Relaxed structures from a DFT study of interstitial Ru in Nb2O5 (C2/c)

They can include metastable forms and reference structures, such as a clean host or a free molecule. Learned potentials proposed many of the starting structures, and made any amorphous part.

A periodic cell (Nb48O120Ru, charge +4, atomic moments summing to 1.9 μB), relaxed in r2SCAN:
169
Lattice="-12.7944 0 -0.0595 -3.5454 7.3394 -10.813 -3.5454 -7.3394 -10.813" pbc="T T T"
O -17.449 -0.4 -21.01
O -7.443 0.458 -20.284
Nb -18.42 0.964 -20.172
O -10.256 -0.394 -19.608
O -12.765 0.278 -19.155
O -15.673 -0.271 -18.802
O -18.198 0.393 -18.275
O -11.752 -2.089 -18.24
Nb -9.952 -1.214 -17.551
O -8.169 -0.465 -17.571
Nb -16.292 1.291 -17.614
Nb -12.736 1.26 -17.623
O -14.535 2.006 -17.61
Nb -6.418 -1.246 -17.526
O -17.381 -2.086 -16.955
O -17.358 2.804 -16.977
O -10.971 0.348 -16.929
O -13.509 -0.277 -16.485
O -7.135 -2.761 -16.421
O -7.079 2.156 -16.44
O -16.326 0.28 -16.085
O -9.937 -2.172 -16.003
O -9.93 2.721 -16.048
O -12.473 -2.801 -15.555
O -12.447 2.07 -15.567
O -6.073 -0.374 -15.528
O -8.908 -4.459 -14.867
Nb -10.701 -3.7 -14.859
Nb -7.155 -3.733 -14.864
O -15.277 -1.991 -14.886
Nb -17.043 -1.225 -14.937
Nb -13.502 -1.228 -14.941
O -8.868 0.452 -14.873
Nb -10.654 1.175 -14.883
Nb -7.088 1.188 -14.889
O -15.26 2.878 -14.919
Nb -17.037 3.608 -14.893
Nb -13.476 3.611 -14.946
O -11.671 4.524 -14.25
O -5.282 -2.823 -14.194
O -11.683 -0.375 -14.22
O -5.281 2.071 -14.205
O -14.243 -4.61 -13.823
O -14.195 0.308 -13.777
O -14.209 5.166 -13.807
O -7.81 -2.172 -13.724
O -7.792 2.728 -13.727
O -17.035 -5.192 -13.352
O -17.051 -0.291 -13.377
O -10.649 2.166 -13.351
O -17.048 4.6 -13.368
O -10.686 -2.733 -13.315
O -13.198 -2.07 -12.904
O -13.167 2.833 -12.88
O -6.786 -4.539 -12.822
O -6.779 0.355 -12.823
O -6.768 5.255 -12.826
Nb -14.024 -3.668 -12.321
Nb -5.074 -3.597 -12.303
Nb -14.184 1.309 -12.251
Nb -14.206 6.119 -12.266
Nb -11.354 -6.159 -12.222
O -9.599 -5.365 -12.165
Nb -7.809 -1.168 -12.195
Nb -11.374 -1.143 -12.19
O -9.598 -0.453 -12.151
Nb -4.966 1.267 -12.155
O -15.985 1.998 -12.228
Nb -11.344 3.75 -12.241
Nb -7.778 3.703 -12.188
O -9.569 4.45 -12.195
Nb -7.824 -6.127 -12.146
O -15.959 -2.988 -12.12
Nb -4.967 6.154 -12.149
O -12.395 0.392 -11.556
O -12.386 5.262 -11.553
O -12.448 -4.56 -11.538
O -5.989 -2.087 -11.536
O -5.994 2.798 -11.502
O -14.91 -0.252 -11.074
O -14.912 4.599 -11.076
O -15.016 -5.152 -10.956
O -8.507 -2.726 -11.029
O -8.52 2.169 -11.019
O -8.514 7.037 -11.007
O -11.381 -7.083 -10.656
O -11.546 -2.178 -10.668
O -11.343 2.769 -10.665
O -4.942 -4.569 -10.565
O -4.93 0.26 -10.62
O -4.97 5.177 -10.61
Ru -16.006 -3.674 -10.222
O -13.886 2.091 -10.169
O -7.462 -5.254 -10.132
O -14.126 -2.835 -10.1
O -7.482 -0.364 -10.124
O -7.485 4.519 -10.127
O -10.317 -4.417 -9.476
Nb -12.087 -3.721 -9.472
Nb -8.507 -3.697 -9.489
O -10.291 0.454 -9.49
Nb -8.52 1.23 -9.463
Nb -12.018 1.292 -9.537
O -3.894 2.906 -9.451
Nb -14.908 3.633 -9.531
Nb -5.676 3.63 -9.451
O -10.287 5.305 -9.462
Nb -12.05 6.028 -9.494
Nb -8.506 6.036 -9.464
Nb -5.735 -6.203 -9.44
O -3.877 -2.019 -9.449
Nb -5.769 -1.185 -9.45
Nb -14.807 -0.981 -9.429
O -13.148 -5.26 -8.839
O -6.689 -2.801 -8.829
O -13.072 -0.329 -8.849
O -6.704 2.079 -8.802
O -13.109 4.527 -8.849
O -2.923 -4.525 -8.381
O -9.219 -2.16 -8.356
O -2.928 0.334 -8.279
O -9.241 2.736 -8.322
O -2.825 5.193 -8.297
O -12.115 -2.717 -7.958
O -12.07 2.182 -7.953
O -5.678 -5.187 -7.929
O -5.669 -0.279 -7.898
O -5.683 4.598 -7.905
O -8.185 -4.524 -7.452
O -14.608 2.811 -7.457
O -14.613 -2.055 -7.425
O -8.189 0.362 -7.433
Nb -6.392 -3.642 -6.768
O -4.59 -2.904 -6.77
Nb -9.221 -1.192 -6.806
O -10.996 -0.461 -6.78
Nb -12.807 3.709 -6.778
Nb -9.251 3.717 -6.77
O -11.025 4.449 -6.78
Nb -2.81 -3.579 -6.685
Nb -12.783 -1.18 -6.745
Nb -6.43 1.29 -6.743
Nb -2.851 1.326 -6.686
O -4.623 2.012 -6.729
O -7.406 -2.087 -6.119
O -13.824 0.363 -6.143
O -7.435 2.819 -6.101
O -9.927 -2.75 -5.668
O -3.548 -0.272 -5.582
O -9.942 2.149 -5.643
O -12.775 -2.171 -5.227
O -6.4 0.287 -5.219
O -12.808 2.725 -5.245
O -8.907 -0.391 -4.762
O -2.515 -2.819 -4.728
O -2.536 2.085 -4.696
O -5.312 -2.005 -4.071
Nb -7.083 -1.291 -4.109
O -11.724 0.432 -4.102
Nb -9.924 1.126 -4.131
Nb -13.491 1.171 -4.087
Nb -3.528 -1.251 -4.049
O -1.739 -0.363 -3.386
O -8.17 2.081 -3.412
O -4.274 0.275 -2.893
O -7.11 -0.303 -2.545
O -9.65 0.356 -2.064
O -12.431 -0.467 -1.413
O -2.439 0.379 -0.684

A periodic cell (Nb48O120Ru, charge +1, atomic moments summing to 1 μB), relaxed in r2SCAN:
169
Lattice="-12.7944 0 -0.0595 -3.5454 7.3394 -10.813 -3.5454 -7.3394 -10.813" pbc="T T T"
O -17.43 -0.361 -20.974
O -7.446 0.454 -20.278
O -10.258 -0.355 -19.63
O -12.779 0.28 -19.136
O -15.622 -0.272 -18.772
O -11.753 -2.078 -18.256
O -18.141 0.367 -18.283
Nb -9.942 -1.173 -17.586
Nb -6.378 -1.182 -17.568
O -8.16 -0.444 -17.579
Nb -16.342 1.248 -17.585
Nb -12.779 1.25 -17.594
O -14.558 1.989 -17.616
O -17.363 -2.074 -16.95
O -17.363 2.808 -16.957
O -10.973 0.371 -16.927
O -7.089 -2.713 -16.412
O -13.495 -0.28 -16.433
O -7.097 2.174 -16.426
O -9.951 -2.157 -16.038
O -16.323 0.279 -16.05
O -9.942 2.737 -16.046
O -12.482 -2.807 -15.558
O -12.461 2.084 -15.553
O -6.06 -0.348 -15.522
Nb -10.642 -3.75 -14.987
O -8.861 -4.438 -14.878
Nb -7.086 -3.699 -14.873
O -15.274 -1.992 -14.89
Nb -17.064 -1.264 -14.898
Nb -13.492 -1.277 -14.903
O -8.871 0.466 -14.882
Nb -10.657 1.188 -14.891
Nb -7.086 1.197 -14.89
O -15.265 2.899 -14.916
Nb -17.047 3.62 -14.922
Nb -13.48 3.631 -14.91
O -5.28 -2.805 -14.192
O -11.665 -0.379 -14.214
O -5.279 2.089 -14.206
O -11.678 4.533 -14.239
O -14.217 -4.601 -13.742
O -7.804 -2.144 -13.727
O -14.19 0.279 -13.731
O -7.803 2.735 -13.723
O -14.2 5.175 -13.749
O -17.043 -5.164 -13.353
O -17.056 -0.271 -13.367
O -10.655 2.169 -13.356
O -17.039 4.603 -13.376
O -10.628 -2.807 -13.279
O -13.172 2.815 -12.859
O -6.765 -4.535 -12.826
O -13.164 -2.083 -12.839
O -6.776 0.388 -12.842
O -6.772 5.257 -12.833
Nb -11.366 -6.126 -12.24
Nb -7.704 -6.136 -12.193
O -9.503 -5.337 -12.213
Nb -14.234 -3.608 -12.222
O -16.002 -2.875 -12.202
Nb -11.368 -1.144 -12.235
Nb -7.772 -1.142 -12.205
O -9.594 -0.452 -12.189
Nb -14.188 1.276 -12.206
Nb -4.96 1.284 -12.158
O -15.975 2.006 -12.206
Nb -11.369 3.714 -12.185
Nb -7.797 3.714 -12.184
O -9.583 4.436 -12.189
Nb -4.95 6.126 -12.169
Nb -14.193 6.15 -12.211
Nb -4.987 -3.628 -12.149
O -12.333 -4.445 -11.557
O -6.04 -2.09 -11.507
O -12.391 0.368 -11.531
O -5.995 2.813 -11.511
O -12.387 5.266 -11.539
Ru -10.402 -3.675 -11.436
O -8.579 -2.774 -11.114
O -14.911 4.616 -11.052
O -14.837 -5.161 -11.038
O -14.918 -0.265 -11.035
O -8.518 2.167 -11.026
O -8.511 7.06 -11.023
O -11.375 -7.031 -10.666
O -11.368 2.729 -10.654
O -4.975 -4.609 -10.611
O -4.988 0.279 -10.631
O -4.962 5.169 -10.622
O -11.35 -2.091 -10.546
O -13.888 2.09 -10.156
O -7.502 -5.252 -10.108
O -13.906 -2.793 -10.119
O -7.518 -0.38 -10.141
O -7.489 4.533 -10.135
Nb -14.918 -6.175 -9.506
O -10.365 -4.476 -9.498
O -3.917 -1.981 -9.457
Nb -5.708 -1.257 -9.472
Nb -14.946 -1.207 -9.479
O -10.305 0.466 -9.481
Nb -12.09 1.19 -9.478
Nb -8.522 1.191 -9.487
O -3.902 2.904 -9.458
Nb -14.913 3.635 -9.511
Nb -5.692 3.625 -9.457
O -10.301 5.361 -9.503
Nb -12.09 6.075 -9.489
Nb -8.514 6.072 -9.487
Nb -5.687 -6.156 -9.447
Nb -12.235 -3.66 -9.383
Nb -8.521 -3.741 -9.434
O -13.125 -5.26 -8.807
O -6.736 -2.81 -8.833
O -13.105 -0.359 -8.82
O -6.713 2.076 -8.817
O -13.105 4.539 -8.842
O -2.831 -4.609 -8.302
O -9.265 -2.179 -8.342
O -2.847 0.303 -8.275
O -9.239 2.735 -8.331
O -2.832 5.177 -8.296
O -5.68 -5.166 -7.917
O -5.692 -0.284 -7.929
O -12.082 2.176 -7.948
O -5.686 4.614 -7.925
O -12.078 -2.739 -7.845
O -8.214 -4.526 -7.451
O -14.6 -2.072 -7.451
O -14.604 2.823 -7.458
O -8.218 0.356 -7.444
Nb -6.395 -3.622 -6.768
Nb -2.828 -3.624 -6.765
O -4.616 -2.894 -6.77
Nb -9.237 -1.18 -6.799
Nb -12.812 -1.138 -6.754
O -11.016 -0.444 -6.783
Nb -6.403 1.258 -6.776
O -4.623 2.01 -6.751
Nb -12.807 3.72 -6.783
Nb -9.249 3.73 -6.799
O -11.024 4.46 -6.803
Nb -2.843 1.3 -6.727
O -7.429 -2.081 -6.128
O -13.827 0.393 -6.13
O -7.44 2.809 -6.135
O -9.943 -2.728 -5.632
O -3.542 -0.278 -5.599
O -9.951 2.178 -5.636
O -12.802 -2.139 -5.231
O -6.404 0.275 -5.24
O -12.789 2.739 -5.248
O -8.922 -0.364 -4.75
O -2.515 -2.819 -4.718
O -2.51 2.089 -4.702
O -5.324 -1.995 -4.085
Nb -7.108 -1.278 -4.092
Nb -3.529 -1.28 -4.077
O -11.725 0.466 -4.093
Nb -13.507 1.194 -4.081
Nb -9.933 1.19 -4.105
O -1.738 -0.359 -3.388
O -8.145 2.077 -3.435
O -4.259 0.267 -2.927
O -7.068 -0.291 -2.544
O -9.626 0.369 -2.044
O -12.429 -0.452 -1.399
O -2.422 0.362 -0.69

A periodic cell (Nb48O120Ru, charge +3, atomic moments summing to 1 μB), relaxed in r2SCAN:
169
Lattice="-12.7944 0 -0.0595 -3.5454 7.3394 -10.813 -3.5454 -7.3394 -10.813" pbc="T T T"
O -17.434 -0.359 -20.995
O -7.455 0.461 -20.287
O -10.254 -0.362 -19.629
O -12.783 0.29 -19.137
O -15.623 -0.263 -18.78
O -11.738 -2.077 -18.252
O -18.15 0.363 -18.29
Nb -9.957 -1.153 -17.563
Nb -6.379 -1.172 -17.579
O -8.162 -0.454 -17.583
Nb -16.361 1.27 -17.607
Nb -12.792 1.269 -17.589
O -14.57 1.996 -17.605
O -17.364 -2.081 -16.965
O -17.381 2.818 -16.97
O -10.976 0.372 -16.921
O -7.095 -2.729 -16.422
O -13.499 -0.284 -16.444
O -7.105 2.164 -16.422
O -16.353 0.288 -16.07
O -9.944 -2.155 -16.039
O -9.937 2.717 -16
O -12.461 -2.814 -15.573
O -6.072 -0.362 -15.529
O -12.472 2.076 -15.546
O -8.872 -4.435 -14.912
Nb -10.652 -3.681 -14.864
Nb -7.098 -3.689 -14.876
O -15.283 -1.992 -14.918
Nb -17.062 -1.258 -14.914
Nb -13.493 -1.272 -14.912
O -8.887 0.438 -14.878
Nb -10.675 1.166 -14.856
Nb -7.115 1.175 -14.895
O -15.295 2.894 -14.91
Nb -17.075 3.647 -14.934
Nb -13.513 3.596 -14.883
O -5.286 -2.806 -14.21
O -11.698 -0.377 -14.229
O -5.292 2.083 -14.195
O -11.694 4.502 -14.226
O -14.211 -4.616 -13.785
O -14.212 0.281 -13.753
O -14.198 5.18 -13.766
O -7.822 -2.168 -13.715
O -7.815 2.722 -13.732
O -17.036 -5.19 -13.38
O -17.066 -0.295 -13.352
O -17.057 4.628 -13.402
O -10.642 -2.724 -13.322
O -10.67 2.15 -13.324
O -13.18 -2.095 -12.866
O -13.191 2.81 -12.859
O -6.775 -4.524 -12.84
O -6.787 0.354 -12.82
O -6.78 5.264 -12.847
Nb -11.358 -6.057 -12.221
Nb -7.797 -6.073 -12.202
O -9.58 -5.331 -12.205
Nb -14.202 -3.65 -12.242
Nb -4.955 -3.665 -12.195
O -15.987 -2.907 -12.229
Nb -11.402 -1.182 -12.177
Nb -7.843 -1.173 -12.187
O -9.607 -0.446 -12.179
Nb -14.208 1.257 -12.219
Nb -4.993 1.296 -12.239
O -16.01 1.987 -12.221
Nb -11.376 3.708 -12.176
Nb -7.804 3.725 -12.212
O -9.593 4.436 -12.194
Nb -14.181 6.188 -12.247
Nb -4.966 6.199 -12.207
O -12.399 -4.531 -11.557
O -5.965 -2.048 -11.509
O -12.414 0.367 -11.535
O -5.983 2.823 -11.542
O -12.401 5.26 -11.549
O -14.921 -5.178 -11.07
O -14.927 -0.286 -11.065
O -14.919 4.628 -11.097
O -8.492 -2.724 -10.998
O -8.509 2.167 -11.033
O -8.523 7.071 -11.031
O -11.355 -7.04 -10.671
O -4.983 -4.593 -10.629
O -11.38 -2.17 -10.646
O -11.37 2.729 -10.635
O -4.922 5.219 -10.645
O -4.921 0.403 -10.519
O -13.899 -2.825 -10.187
O -13.894 2.101 -10.169
O -7.497 -5.26 -10.136
O -7.471 -0.367 -10.137
O -7.487 4.547 -10.146
Nb -5.744 -1.442 -9.569
Nb -14.919 -6.158 -9.531
Nb -5.691 -6.156 -9.461
O -10.325 -4.478 -9.512
Nb -8.56 -3.761 -9.49
Nb -12.105 -3.732 -9.513
O -3.917 -1.979 -9.482
Nb -14.89 -1.293 -9.546
O -10.31 0.452 -9.503
Nb -12.102 1.195 -9.493
Nb -8.542 1.17 -9.518
O -3.838 2.926 -9.5
Nb -14.788 3.729 -9.541
Nb -5.711 3.777 -9.518
O -10.294 5.354 -9.494
Nb -12.058 6.135 -9.521
Nb -8.527 6.117 -9.484
O -13.12 -5.258 -8.853
O -13.145 -0.353 -8.853
O -6.611 2.049 -8.857
O -6.712 -2.848 -8.794
Ru -4.669 1.301 -8.752
O -13.077 4.546 -8.849
O -2.866 0.361 -8.39
O -2.842 -4.607 -8.31
O -9.233 -2.196 -8.326
O -9.124 2.712 -8.325
O -2.841 5.178 -8.307
O -12.102 -2.736 -7.975
O -5.617 -0.276 -7.997
O -12.093 2.175 -7.956
O -5.691 -5.185 -7.918
O -5.676 4.615 -7.922
O -14.635 -2.057 -7.49
O -8.214 -4.533 -7.438
O -8.202 0.33 -7.432
O -14.608 2.828 -7.446
Nb -2.846 -3.627 -6.775
O -4.634 -2.913 -6.77
Nb -9.264 -1.262 -6.765
Nb -12.801 -1.208 -6.831
O -11.019 -0.47 -6.814
O -4.666 1.965 -6.848
Nb -12.789 3.726 -6.782
Nb -9.231 3.739 -6.799
O -11.002 4.453 -6.812
Nb -6.407 -3.668 -6.726
Nb -6.589 1.213 -6.683
Nb -2.766 1.297 -6.694
O -13.831 0.368 -6.175
O -7.421 -2.096 -6.112
O -7.423 2.816 -6.092
O -9.929 2.166 -5.661
O -9.959 -2.753 -5.626
O -3.576 -0.27 -5.634
O -12.799 -2.162 -5.28
O -12.786 2.729 -5.257
O -6.379 0.278 -5.172
O -8.904 -0.369 -4.754
O -2.532 -2.798 -4.729
O -2.524 2.083 -4.734
O -5.335 -2 -4.073
Nb -3.563 -1.258 -4.09
O -11.715 0.448 -4.123
Nb -13.486 1.174 -4.114
Nb -9.927 1.187 -4.122
Nb -7.137 -1.314 -4.042
O -1.742 -0.354 -3.421
O -8.132 2.092 -3.436
O -4.258 0.286 -2.923
O -7.116 -0.294 -2.533
O -9.622 0.38 -2.074
O -12.433 -0.436 -1.44
O -2.451 0.376 -0.713

A periodic cell (Nb48O120Ru, charge +6, atomic moments summing to 1.9 μB), relaxed in r2SCAN:
169
Lattice="-12.7944 0 -0.0595 -3.5454 7.3394 -10.813 -3.5454 -7.3394 -10.813" pbc="T T T"
O -17.462 -0.413 -21.023
O -7.439 0.503 -20.349
Nb -18.412 0.898 -20.104
O -10.244 -0.41 -19.606
O -12.75 0.277 -19.179
O -15.685 -0.244 -18.828
O -11.757 -2.092 -18.258
O -18.207 0.391 -18.247
Nb -16.259 1.356 -17.667
O -8.169 -0.467 -17.59
Nb -12.709 1.242 -17.639
O -14.511 2.034 -17.638
Nb -6.433 -1.288 -17.518
Nb -9.939 -1.235 -17.548
O -17.374 -2.076 -16.976
O -17.35 2.82 -16.993
O -10.969 0.337 -16.944
O -7.169 -2.794 -16.463
O -13.522 -0.273 -16.512
O -7.075 2.151 -16.469
O -16.284 0.338 -16.106
O -9.918 2.71 -16.073
O -9.927 -2.179 -15.995
O -12.481 -2.794 -15.57
O -12.432 2.065 -15.583
O -6.073 -0.379 -15.548
Nb -13.506 -1.205 -14.956
Nb -16.988 -1.118 -15.024
Nb -13.452 3.611 -14.963
O -8.969 -4.508 -14.908
Nb -7.253 -3.782 -14.912
Nb -10.76 -3.688 -14.87
O -15.271 -1.991 -14.901
O -8.857 0.447 -14.886
Nb -10.641 1.178 -14.891
Nb -7.084 1.193 -14.912
O -15.24 2.868 -14.917
Nb -16.999 3.6 -14.886
O -5.246 -2.808 -14.284
O -11.664 4.524 -14.262
O -11.68 -0.379 -14.229
O -5.272 2.069 -14.222
O -14.276 -4.611 -13.834
O -14.193 0.316 -13.792
O -14.204 5.165 -13.829
O -7.781 -2.209 -13.745
O -7.78 2.726 -13.745
O -17.05 -0.296 -13.403
O -10.639 2.164 -13.36
O -17.04 4.602 -13.37
O -17.034 -5.216 -13.314
O -10.702 -2.746 -13.314
O -6.801 -4.539 -12.851
O -13.217 -2.06 -12.916
O -13.155 2.835 -12.887
O -6.772 0.339 -12.837
O -6.765 5.262 -12.828
Nb -5.143 -3.541 -12.548
Nb -14.064 -3.643 -12.353
Nb -14.178 1.319 -12.262
Nb -11.334 3.757 -12.252
Nb -14.208 6.105 -12.282
Nb -11.382 -6.157 -12.235
O -9.613 -5.36 -12.164
Nb -7.804 -1.177 -12.22
Nb -11.379 -1.133 -12.212
O -9.59 -0.471 -12.177
Nb -4.96 1.259 -12.171
O -15.984 1.991 -12.243
Nb -7.769 3.697 -12.204
O -9.557 4.447 -12.206
Nb -4.961 6.154 -12.153
Nb -7.864 -6.149 -12.115
O -16.019 -3.049 -12.042
O -12.386 0.396 -11.571
O -12.379 5.268 -11.561
O -12.502 -4.551 -11.549
O -5.966 -2.118 -11.541
O -5.985 2.786 -11.511
O -8.505 -2.729 -11.05
O -14.895 -0.261 -11.092
O -14.908 4.585 -11.098
O -8.511 2.157 -11.04
O -8.502 7.031 -11.003
O -15.014 -5.115 -10.896
O -11.402 -7.07 -10.666
O -11.578 -2.176 -10.686
O -11.334 2.779 -10.669
O -4.895 0.231 -10.642
O -4.975 5.182 -10.613
O -4.847 -4.45 -10.517
O -7.426 -5.235 -10.157
Ru -16.029 -3.738 -10.159
O -7.474 -0.379 -10.153
O -13.883 2.084 -10.178
O -14.201 -2.847 -10.102
O -7.486 4.509 -10.135
Nb -12.002 1.308 -9.551
Nb -5.773 -6.241 -9.456
O -10.319 -4.415 -9.498
Nb -12.074 -3.708 -9.506
Nb -8.505 -3.676 -9.5
Nb -5.773 -1.179 -9.484
O -10.286 0.444 -9.508
Nb -8.519 1.229 -9.48
O -3.888 2.902 -9.455
Nb -14.903 3.632 -9.545
Nb -5.666 3.621 -9.46
O -10.293 5.294 -9.476
Nb -12.056 6.026 -9.504
Nb -8.518 5.995 -9.456
O -3.838 -2.081 -9.435
Nb -14.787 -0.952 -9.434
O -6.674 -2.81 -8.859
O -13.059 -0.329 -8.857
O -13.108 4.527 -8.856
O -13.179 -5.246 -8.843
O -6.704 2.071 -8.82
O -2.952 -4.517 -8.401
O -9.209 -2.161 -8.378
O -2.947 0.325 -8.294
O -9.252 2.732 -8.348
O -2.816 5.213 -8.325
O -5.668 -5.185 -7.971
O -12.117 -2.714 -7.987
O -12.072 2.176 -7.955
O -5.677 -0.284 -7.928
O -5.687 4.585 -7.909
O -8.171 -4.531 -7.478
O -8.187 0.356 -7.453
O -14.61 2.81 -7.464
O -14.606 -2.059 -7.445
Nb -6.4 -3.655 -6.793
O -4.583 -2.905 -6.809
Nb -12.772 -1.176 -6.75
Nb -9.211 -1.195 -6.816
O -10.987 -0.466 -6.784
Nb -6.434 1.289 -6.759
Nb -12.806 3.7 -6.782
Nb -9.26 3.701 -6.791
O -11.031 4.446 -6.794
Nb -2.85 1.324 -6.698
O -4.621 2.002 -6.737
Nb -2.812 -3.503 -6.584
O -7.398 -2.098 -6.138
O -13.825 0.357 -6.143
O -7.451 2.813 -6.122
O -9.917 -2.757 -5.689
O -9.955 2.148 -5.652
O -3.546 -0.28 -5.59
O -12.782 -2.183 -5.24
O -6.403 0.277 -5.241
O -12.829 2.725 -5.24
O -8.909 -0.393 -4.779
O -2.526 -2.813 -4.725
O -2.556 2.081 -4.694
O -5.309 -2.004 -4.075
Nb -7.079 -1.284 -4.118
O -11.738 0.424 -4.11
Nb -9.931 1.117 -4.146
Nb -13.49 1.168 -4.088
Nb -3.549 -1.205 -4.026
O -1.743 -0.358 -3.388
O -8.202 2.083 -3.418
O -4.291 0.297 -2.898
O -7.115 -0.292 -2.554
O -9.661 0.358 -2.075
O -12.429 -0.469 -1.421
O -2.419 0.414 -0.69

A periodic cell (Nb48O120Ru, charge +5, atomic moments summing to 2.8 μB), relaxed in r2SCAN:
169
Lattice="-12.7944 0 -0.0595 -3.5454 7.3394 -10.813 -3.5454 -7.3394 -10.813" pbc="T T T"
O -17.442 -0.418 -21.022
O -7.437 0.482 -20.304
Nb -18.405 0.933 -20.173
O -10.236 -0.371 -19.618
O -12.756 0.285 -19.172
O -15.666 -0.255 -18.82
O -11.745 -2.081 -18.258
O -18.188 0.4 -18.273
Nb -9.933 -1.212 -17.557
O -8.158 -0.454 -17.579
Nb -16.279 1.33 -17.647
Nb -12.722 1.255 -17.634
O -14.523 2.022 -17.628
Nb -6.409 -1.243 -17.538
O -17.373 -2.075 -16.967
O -17.351 2.82 -16.986
O -10.967 0.349 -16.941
O -13.512 -0.273 -16.497
O -7.076 2.156 -16.467
O -7.143 -2.761 -16.449
O -16.303 0.311 -16.101
O -9.924 2.72 -16.062
O -9.929 -2.166 -16.009
O -12.472 -2.793 -15.566
O -12.435 2.07 -15.58
O -6.068 -0.368 -15.54
Nb -17.007 -1.163 -14.982
Nb -13.455 3.616 -14.96
O -8.932 -4.471 -14.897
Nb -10.728 -3.687 -14.871
Nb -7.204 -3.734 -14.9
O -15.271 -1.99 -14.89
Nb -13.5 -1.215 -14.947
O -8.858 0.455 -14.884
Nb -10.645 1.177 -14.89
Nb -7.082 1.197 -14.908
O -15.242 2.876 -14.919
Nb -17.006 3.61 -14.891
O -11.662 4.527 -14.262
O -5.248 -2.808 -14.222
O -11.684 -0.375 -14.226
O -5.274 2.081 -14.222
O -14.264 -4.612 -13.837
O -14.193 0.312 -13.784
O -14.202 5.169 -13.825
O -7.787 -2.182 -13.734
O -7.783 2.737 -13.745
O -17.046 -0.282 -13.393
O -10.64 2.166 -13.36
O -17.04 4.611 -13.374
O -17.03 -5.199 -13.346
O -10.694 -2.736 -13.32
O -13.216 -2.075 -12.901
O -13.157 2.837 -12.888
O -6.802 -4.536 -12.829
O -6.776 0.36 -12.837
O -6.763 5.27 -12.831
Nb -5.144 -3.583 -12.432
Nb -14.056 -3.673 -12.337
Nb -14.179 1.319 -12.259
Nb -14.2 6.112 -12.28
Nb -11.373 -6.15 -12.232
O -9.607 -5.352 -12.171
Nb -7.807 -1.155 -12.208
Nb -11.383 -1.14 -12.202
O -9.599 -0.458 -12.172
Nb -4.962 1.272 -12.167
O -15.982 2.001 -12.239
Nb -7.769 3.708 -12.204
Nb -11.335 3.753 -12.248
O -9.56 4.454 -12.207
Nb -4.959 6.167 -12.156
Nb -7.86 -6.146 -12.121
O -15.996 -3.036 -12.024
O -12.392 0.394 -11.565
O -12.375 5.267 -11.564
O -12.465 -4.547 -11.549
O -5.984 -2.09 -11.541
O -5.987 2.805 -11.513
O -14.907 -0.248 -11.086
O -14.904 4.594 -11.094
O -8.512 -2.716 -11.044
O -8.512 2.172 -11.036
O -8.508 7.037 -11.009
O -14.985 -5.152 -10.927
O -11.386 -7.073 -10.667
O -11.558 -2.173 -10.674
O -11.337 2.775 -10.67
O -4.862 -4.463 -10.552
O -4.921 0.261 -10.635
O -4.968 5.188 -10.619
O -7.439 -5.228 -10.157
O -7.48 -0.362 -10.152
O -13.882 2.091 -10.176
Ru -15.978 -3.697 -10.138
O -14.164 -2.831 -10.087
O -7.48 4.526 -10.136
Nb -5.738 -6.193 -9.468
O -10.312 -4.415 -9.486
Nb -12.069 -3.713 -9.489
Nb -8.502 -3.674 -9.501
Nb -5.761 -1.186 -9.472
O -10.284 0.456 -9.503
Nb -8.512 1.232 -9.482
Nb -12.008 1.298 -9.544
O -3.886 2.913 -9.457
Nb -14.899 3.639 -9.542
Nb -5.665 3.633 -9.463
O -10.275 5.303 -9.474
Nb -12.041 6.03 -9.501
Nb -8.501 6.02 -9.452
O -3.868 -2.015 -9.432
Nb -14.816 -0.942 -9.428
O -13.07 -0.324 -8.854
O -13.1 4.532 -8.857
O -13.153 -5.247 -8.841
O -6.693 -2.791 -8.843
O -6.702 2.086 -8.818
O -2.92 -4.511 -8.39
O -9.222 -2.154 -8.372
O -2.939 0.357 -8.286
O -9.242 2.741 -8.34
O -2.813 5.21 -8.317
O -5.666 -5.167 -7.96
O -12.114 -2.709 -7.975
O -12.068 2.184 -7.958
O -5.672 -0.268 -7.924
O -5.678 4.607 -7.918
O -8.177 -4.523 -7.467
O -14.604 2.823 -7.463
O -14.612 -2.047 -7.439
O -8.187 0.365 -7.449
Nb -6.4 -3.648 -6.784
O -4.584 -2.899 -6.795
Nb -12.774 -1.169 -6.755
Nb -9.213 -1.187 -6.817
O -10.99 -0.456 -6.785
Nb -6.428 1.292 -6.758
Nb -12.799 3.714 -6.784
Nb -9.248 3.713 -6.787
O -11.02 4.456 -6.791
Nb -2.848 1.346 -6.685
O -4.62 2.02 -6.734
Nb -2.811 -3.511 -6.601
O -7.4 -2.087 -6.135
O -13.824 0.368 -6.15
O -7.439 2.822 -6.119
O -9.919 -2.75 -5.685
O -9.945 2.154 -5.655
O -3.542 -0.266 -5.589
O -12.781 -2.171 -5.241
O -6.399 0.286 -5.237
O -12.812 2.731 -5.249
O -8.905 -0.388 -4.775
O -2.522 -2.809 -4.727
O -2.541 2.098 -4.694
O -5.305 -1.996 -4.078
Nb -7.078 -1.282 -4.117
O -11.725 0.43 -4.115
Nb -9.923 1.127 -4.147
Nb -13.483 1.176 -4.097
Nb -3.539 -1.206 -4.033
O -1.738 -0.354 -3.392
O -8.184 2.088 -3.423
O -4.284 0.299 -2.902
O -7.108 -0.289 -2.556
O -9.651 0.361 -2.074
O -12.422 -0.464 -1.419
O -2.422 0.411 -0.696
